Crystal record: K2NiZnF6 (P4/mmm)

The starting structure is that of K2MgCuF6 (P4/mmm), with Cu replaced by Ni, and Mg replaced by Zn.

VASP relaxed the atoms and the lattice in PBE+U, with PBE PAW potentials (F, K_sv, Ni_pv, Zn), a 520 eV cutoff, Gaussian smearing of 0.05 eV, U = 6.2 eV on Ni d and 4×4×3 k-points along the computed cell's own vectors. r2SCAN was run once at that geometry, with no U, from the same starting spins. The spins are collinear and spin–orbit coupling is left out, so no moment has an orbital part. An atom's moment is the part within a sphere round it, so the atoms' moments needn't add up to the cell's. In a test, such moments on V to Ni lay typically 0.2 to 0.4 μB from measured ordered moments. In a test, a search of spin orders like the one below ended with antiparallel spins for three in four known antiferromagnets, and with parallel ones for seven in eight ferromagnets.

Computing times, on virtual CPUs of a shared Intel Xeon server
Method | k-points | Work | Runs | Total CPU time
PBE+U (VASP) | 4×4×3 | 1 cell of 20 atoms, relaxed | 8 | 3.5 h
r2SCAN (VASP) | 4×4×3 | 1 cell of 20 atoms, fixed geometry | 1 | 78 min
A total includes any relaxation, mostly from another method's geometry, and further runs for band edges, spin states, other properties or references, whose cells and meshes can differ.

The PBE+U formation energy is against the pure elements, each relaxed by the same method but with no U on Ni. It includes the fitted corrections of Wang et al. (2021) that the Materials Project uses: −0.462 eV for each F and −2.541 eV for each Ni. In a test on known compounds, such values lay typically 0.05 eV per atom from measured enthalpies, and over 0.18 in one case of ten. It doesn't show whether the crystal is stable against other compounds.

Property | Method and value
Net spin moment of the 20-atom cell | PBE+U gives 0.00 μB, r2SCAN gives 0.00 μB
Formation energy | PBE+U gives −2.750 eV/atom
Volume | PBE+U gives 13.76 Å³ per atom

In PBE+U the state given has antiparallel spins that cancel, and a gap at the computed k-points. Its spins started with sizes of 3 μB on Ni. The cell was doubled to hold this order. The crystal was first relaxed from a start with parallel spins, and two other patterns of signs were then tried at that geometry. The lower lay 30 meV per atom of Ni below the first state, so it was relaxed in its turn and is the one given. The first had parallel spins, with a net moment of 4.00 μB for this cell. An order that wasn't tried may lie lower. The relaxation kept the symmetry of the atoms and their starting spins. Any distortions of under 0.02 Å were then averaged out.

The crystal is tetragonal (P4/mmm). Its 20-atom cell in extended XYZ format, in Å:
20
Lattice="-4.0946 -4.0946 0 -4.0946 4.0946 0 0 0 -8.2065" pbc="T T T"
F 0 0 -6.181
F 0 0 -2.025
F -4.095 -2.047 0
F -4.095 -2.047 -4.103
F -6.142 0 0
F -6.142 0 -4.103
F -4.095 0 -6.181
F -4.095 0 -2.025
F -4.095 2.047 0
F -4.095 2.047 -4.103
F -2.047 0 0
F -2.047 0 -4.103
K -2.047 -2.047 -6.176
K -2.047 -2.047 -2.03
K -2.047 2.047 -6.176
K -2.047 2.047 -2.03
Ni 0 0 0
Ni -4.095 0 0
Zn 0 0 -4.103
Zn -4.095 0 -4.103

Spin moments in μB, in the same order of atoms:
PBE+U: 0.02 0.02 0.00 0.00 0.00 0.00 −0.02 −0.02 0.00 0.00 0.00 0.00 0.00 0.00 0.00 0.00 1.83 −1.83 0.01 −0.01
r2SCAN: 0.03 0.03 0.00 0.00 0.00 0.00 −0.03 −0.03 0.00 0.00 0.00 0.00 0.00 0.00 0.00 0.00 1.74 −1.74 0.01 −0.01